Relaxed structures: MgZn7S8

One point defect at a time was put into MgZn7S8: Zn vacancy (site 1 of 3); Mg-on-Zn antisite (site 1 of 3). The perfect cell has 32 atoms. Its lattice was held, and the atoms relaxed.

MgZn7S8 (P3m1), relaxed in r2SCAN (VASP):
{"group": "P3m1", "cell": {"a": 7.662, "c": 6.272}, "sites": [["Mg", "1a", 0, 0, 0.4977], ["S", "1a", 0, 0, 0.1101], ["S", "1b", "1/3", "2/3", 0.6233], ["S", "3d", 0.0009, 0.5005, 0.1246], ["S", "3d", 0.3424, 0.1712, 0.6261], ["Zn", "1b", "1/3", "2/3", 0.9973], ["Zn", "3d", 0.337, 0.1685, 0.9979], ["Zn", "3d", 0.5, 0, 0.498]]}

MgZn7S8 (P3m1), relaxed in PBEsol (GPAW):
{"group": "P3m1", "cell": {"a": 7.623, "c": 6.242}, "sites": [["Mg", "1a", 0, 0, 0.5023], ["S", "1a", 0, 0, 0.8921], ["S", "1c", "2/3", "1/3", 0.3766], ["S", "3d", 0.172, 0.344, 0.3733], ["S", "3d", 0.5006, 0.0011, 0.8753], ["Zn", "1c", "2/3", "1/3", 0.0028], ["Zn", "3d", 0.1686, 0.3371, 0.0019], ["Zn", "3d", 0.5001, 0.0003, 0.5021]]}

MgZn7S8 (P3m1), relaxed in N12 (VASP):
{"group": "P3m1", "cell": {"a": 7.614, "c": 6.226}, "sites": [["Mg", "1a", 0, 0, 0.4994], ["S", "1a", 0, 0, 0.1122], ["S", "1c", "2/3", "1/3", 0.6225], ["S", "3d", 0.1708, 0.3416, 0.6257], ["S", "3d", 0.5005, 0.0009, 0.124], ["Zn", "1c", "2/3", "1/3", 0.9965], ["Zn", "3d", 0.0002, 0.5001, 0.4979], ["Zn", "3d", 0.1681, 0.3363, 0.9983]]}

MgZn7S8 (P3m1), relaxed in PBEsol+D3 (SIESTA):
{"group": "P3m1", "cell": {"a": 7.565, "c": 6.18}, "sites": [["Mg", "1a", 0, 0, 0.4942], ["S", "1a", 0, 0, 0.1045], ["S", "1c", "2/3", "1/3", 0.623], ["S", "3d", 0.1719, 0.3438, 0.6268], ["S", "3d", 0.5008, 0.0016, 0.1248], ["Zn", "1c", "2/3", "1/3", 0.9973], ["Zn", "3d", 0.1692, 0.3384, 0.9993], ["Zn", "3d", 0.5002, 0.0004, 0.4988]]}

A neutral Zn vacancy (site 1 of 3) in MgZn7S8 (P3m1), 32-atom cell, relaxed in r2SCAN (VASP):
31
Lattice="7.6625 0 0 -3.8312 6.6359 0 0 0 12.5435" pbc="T T T"
Zn 0 2.224 0.023
Zn 3.831 2.226 0.056
Zn -1.89 5.509 0.073
Zn 1.89 5.509 0.073
S 0 2.251 2.354
S 3.831 2.266 2.353
S -1.813 5.488 2.353
S 1.813 5.488 2.353
Zn -1.92 3.332 3.143
Zn 1.92 3.332 3.143
Mg 3.831 6.589 3.151
S 3.831 0.01 5.416
S 1.929 3.326 5.492
S 5.734 3.326 5.492
S 3.831 6.629 5.592
Zn 0 2.239 6.249
Zn 3.831 2.143 6.267
Zn -1.839 5.563 6.269
Zn 1.839 5.563 6.269
S 3.831 2.213 8.634
S 0 2.27 8.599
S -1.86 5.499 8.62
S 1.86 5.499 8.62
Mg 0 0 9.42
Zn 3.831 0.001 9.424
Zn -1.911 3.317 9.411
Zn 1.911 3.317 9.411
S 3.831 0.012 11.77
S 1.915 3.313 11.756
S 5.748 3.313 11.756
S 3.831 6.623 11.862

A neutral Zn vacancy (site 1 of 3) in MgZn7S8 (P3m1), 32-atom cell, relaxed in PBEsol (GPAW):
31
Lattice="7.6228 0 0 -3.8114 6.6015 0 0 0 12.484" pbc="T T T"
Zn 0 2.215 0.03
Zn 3.811 2.221 0.062
Zn -1.873 5.48 0.083
Zn 1.873 5.48 0.083
S 0 2.244 2.346
S 3.811 2.254 2.35
S -1.745 5.479 2.354
S 1.745 5.479 2.354
Zn -1.91 3.327 3.119
Zn 1.91 3.327 3.119
Mg 3.811 6.534 3.123
S 3.811 0.01 5.356
S 1.917 3.303 5.461
S 5.706 3.303 5.461
S 3.811 6.581 5.572
Zn 3.811 2.128 6.23
Zn 0 2.216 6.217
Zn -1.817 5.526 6.232
Zn 1.817 5.526 6.232
S 3.811 2.202 8.588
S 0 2.263 8.555
S -1.84 5.466 8.571
S 1.84 5.466 8.571
Zn 3.811 0.005 9.383
Zn -1.901 3.299 9.368
Zn 1.901 3.299 9.368
Mg 3.811 6.596 9.384
S 3.811 0.019 11.713
S -1.904 3.299 11.703
S 1.904 3.299 11.703
S 3.811 6.584 11.832

A neutral Zn vacancy (site 1 of 3) in MgZn7S8 (P3m1), 32-atom cell, relaxed in N12 (VASP):
31
Lattice="7.6141 0 0 -3.807 6.594 0 0 0 12.4524" pbc="T T T"
Zn 0 2.211 0.032
Zn 3.807 2.22 0.056
Zn -1.887 5.473 0.061
Zn 1.887 5.473 0.061
S 0 2.24 2.347
S 3.807 2.279 2.34
S -1.825 5.453 2.331
S 1.825 5.453 2.331
Zn -1.901 3.317 3.137
Zn 1.901 3.317 3.137
Mg 3.807 6.559 3.125
S 3.807 0.008 5.392
S 1.913 3.301 5.462
S 5.701 3.301 5.462
S 3.807 6.581 5.54
Zn 3.807 2.136 6.213
Zn 0 2.211 6.202
Zn -1.831 5.522 6.217
Zn 1.831 5.522 6.217
S 0 2.243 8.537
S 3.807 2.191 8.572
S -1.85 5.466 8.56
S 1.85 5.466 8.56
Zn -1.898 3.292 9.328
Zn 1.898 3.292 9.328
Mg 3.807 6.587 9.341
Zn 0 6.592 9.372
S 3.807 0.013 11.701
S 1.901 3.291 11.668
S 5.713 3.291 11.668
S 3.807 6.588 11.764

A neutral Zn vacancy (site 1 of 3) in MgZn7S8 (P3m1), 32-atom cell, relaxed in PBEsol+D3 (SIESTA):
31
Lattice="7.5653 0 0 -3.7827 6.5518 0 0 0 12.3602" pbc="T T T"
Zn 0 2.198 0.016
Zn 3.783 2.2 0.077
Zn -1.829 5.435 0.101
Zn 1.829 5.435 0.101
S 0 2.207 2.32
S 3.783 2.186 2.362
S -1.638 5.475 2.372
S 1.638 5.475 2.372
Zn -1.892 3.305 3.074
Zn 1.892 3.305 3.074
Mg 3.783 6.441 3.083
S 3.783 0.02 5.227
S 1.904 3.283 5.407
S 5.662 3.283 5.407
S 3.783 6.53 5.519
Zn 0 2.204 6.148
Zn -1.792 5.491 6.148
Zn 1.792 5.491 6.148
Zn 3.783 2.112 6.153
S 0 2.238 8.476
S 3.783 2.186 8.492
S -1.824 5.432 8.47
S 1.824 5.432 8.47
Zn 3.783 0.01 9.279
Zn -1.889 3.278 9.268
Zn 1.889 3.278 9.268
Mg 3.783 6.538 9.327
S 3.783 0.028 11.587
S 1.895 3.277 11.593
S 5.67 3.277 11.593
S 3.783 6.512 11.763

A neutral Mg-on-Zn antisite (site 1 of 3) in MgZn7S8 (P3m1), 32-atom cell, relaxed in r2SCAN (VASP):
32
Lattice="7.6625 0 0 -3.8312 6.6359 0 0 0 12.5435" pbc="T T T"
Zn 0 2.238 0.021
Zn 3.831 2.228 -0.001
S 3.831 2.266 2.333
S -1.912 5.468 2.313
S 1.912 5.468 2.313
S 0 2.267 2.354
Zn 1.919 3.316 3.149
Zn 5.744 3.316 3.149
Mg 0 6.634 3.143
Mg 3.831 6.626 3.152
S 1.923 3.317 5.492
S 5.74 3.317 5.492
S 3.831 0.009 5.565
S 3.831 6.635 5.584
Zn 0 2.237 6.281
Zn 3.831 2.224 6.307
Zn -1.902 5.516 6.304
Zn 1.902 5.516 6.304
S 3.831 2.213 8.647
S 0 2.273 8.608
S -1.866 5.496 8.631
S 1.866 5.496 8.631
Mg 0 0.005 9.415
Zn -1.913 3.313 9.421
Zn 1.913 3.313 9.421
Zn 0 6.634 9.424
S 0 0.012 11.838
S 3.831 0.009 11.767
S 1.914 3.313 11.755
S 5.748 3.313 11.755
Zn -1.908 5.517 12.534
Zn 1.908 5.517 12.534

A neutral Mg-on-Zn antisite (site 1 of 3) in MgZn7S8 (P3m1), 32-atom cell, relaxed in PBEsol (GPAW):
32
Lattice="7.6228 0 0 -3.8114 6.6015 0 0 0 12.484" pbc="T T T"
Zn 0 2.225 0.024
S 0 2.267 2.342
S 3.811 2.266 2.313
S -1.901 5.432 2.291
S 1.901 5.432 2.291
Mg 3.811 0.003 3.134
Zn 1.911 3.3 3.135
Zn 5.712 3.3 3.135
Mg 3.811 6.594 3.138
S 1.915 3.3 5.465
S 5.708 3.3 5.465
S 3.811 0.009 5.555
S 3.811 6.599 5.572
Zn 0 2.227 6.246
Zn 3.811 2.214 6.284
Zn -1.893 5.484 6.28
Zn 1.893 5.484 6.28
S 3.811 2.204 8.609
S 0 2.274 8.56
S -1.849 5.462 8.591
S 1.849 5.462 8.591
Mg 0 0.009 9.371
Zn 3.811 0.002 9.378
Zn -1.902 3.295 9.377
Zn 1.902 3.295 9.377
S 3.811 0.008 11.708
S 1.903 3.292 11.697
S 5.72 3.292 11.697
S 0 0.012 11.794
Zn 3.811 2.214 12.476
Zn -1.897 5.484 12.468
Zn 1.897 5.484 12.468

A neutral Mg-on-Zn antisite (site 1 of 3) in MgZn7S8 (P3m1), 32-atom cell, relaxed in N12 (VASP):
32
Lattice="7.6141 0 0 -3.807 6.594 0 0 0 12.4524" pbc="T T T"
Zn 0 2.217 0.039
S 3.807 2.248 2.314
S -1.897 5.44 2.294
S 1.897 5.44 2.294
S 0 2.249 2.352
Mg 3.807 0 3.117
Zn 1.912 3.3 3.13
Zn 5.702 3.3 3.13
Mg 3.807 6.579 3.113
S 3.807 0.006 5.52
S 1.914 3.3 5.458
S 5.7 3.3 5.458
S 3.807 6.589 5.527
Zn 0 2.217 6.214
Zn 3.807 2.204 6.27
Zn -1.893 5.486 6.268
Zn 1.893 5.486 6.268
S 0 2.254 8.536
S 3.807 2.201 8.592
S -1.861 5.468 8.579
S 1.861 5.468 8.579
Mg 0 0.013 9.348
Zn -1.895 3.292 9.349
Zn 1.895 3.292 9.349
Zn 3.807 0 9.363
S 0 0.011 11.748
S 3.807 0.006 11.687
S -1.897 3.287 11.67
S 1.897 3.287 11.67
Zn 3.807 2.214 12.44
Zn -1.899 5.477 12.433
Zn 1.899 5.477 12.433

A neutral Mg-on-Zn antisite (site 1 of 3) in MgZn7S8 (P3m1), 32-atom cell, relaxed in PBEsol+D3 (SIESTA):
32
Lattice="7.5653 0 0 -3.7827 6.5518 0 0 0 12.3602" pbc="T T T"
Zn 0 2.217 0.019
S 0 2.25 2.32
S 3.783 2.242 2.289
S -1.881 5.399 2.266
S 1.881 5.399 2.266
Mg 3.783 0.003 3.138
Zn 1.898 3.277 3.093
Zn 5.667 3.277 3.093
Mg 3.783 6.543 3.12
S 1.904 3.274 5.405
S 5.661 3.274 5.405
S 0 0.004 5.529
S 3.783 0.012 5.533
Zn 0 2.223 6.173
Zn 3.783 2.209 6.226
Zn -1.886 5.433 6.21
Zn 1.886 5.433 6.21
S 3.783 2.19 8.529
S 0 2.254 8.471
S -1.841 5.418 8.506
S 1.841 5.418 8.506
Mg 0 0.01 9.3
Zn 3.783 0 9.266
Zn -1.887 3.267 9.279
Zn 1.887 3.267 9.279
S 3.783 0.007 11.576
S 1.891 3.263 11.581
S 5.674 3.263 11.581
S 0 0.013 11.698
Zn 3.783 2.187 12.348
Zn -1.873 5.439 12.332
Zn 1.873 5.439 12.332
